Relaxed structures: SrTiO3

One point defect at a time was put into SrTiO3: Ti vacancy; Sr vacancy. The perfect cell has 30 atoms. Its lattice was held, and the atoms relaxed.

A neutral Ti vacancy in SrTiO3 (I4/mcm), 30-atom cell, spin-polarized, relaxed in PBE (Quantum ESPRESSO):
{"group": "I4/m", "cell": {"a": 5.557, "c": 23.692}, "sites": [["O", "4e", 0, 0, 0.0876], ["O", "4e", 0, 0, 0.251], ["O", "4e", 0, 0, 0.4153], ["O", "8h", 0.2383, 0.243, 0.5], ["O", "16i", 0.2362, 0.7379, 0.332], ["Sr", "4d", 0, 0.5, 0.25], ["Sr", "8g", 0, 0.5, 0.0779], ["Ti", "2b", 0, 0, 0.5], ["Ti", "4e", 0, 0, 0.1633], ["Ti", "4e", 0, 0, 0.3325]]}

A neutral Sr vacancy in SrTiO3 (I4/mcm), 30-atom cell, spin-polarized, relaxed in PBE (Quantum ESPRESSO):
{"group": "I-42m", "cell": {"a": 5.557, "c": 23.692}, "sites": [["O", "4c", 0, 0.5, 0], ["O", "8h", 0, 0.5, 0.1674], ["O", "8i", 0.2444, 0.2444, 0.4141], ["O", "8i", 0.2445, 0.2445, 0.7501], ["O", "8i", 0.2449, 0.2449, 0.5859], ["Sr", "2b", 0, 0, 0.5], ["Sr", "4e", 0, 0, 0.1625], ["Sr", "4e", 0, 0, 0.3334], ["Ti", "4d", 0, 0.5, 0.25], ["Ti", "8h", 0, 0.5, 0.0803]]}
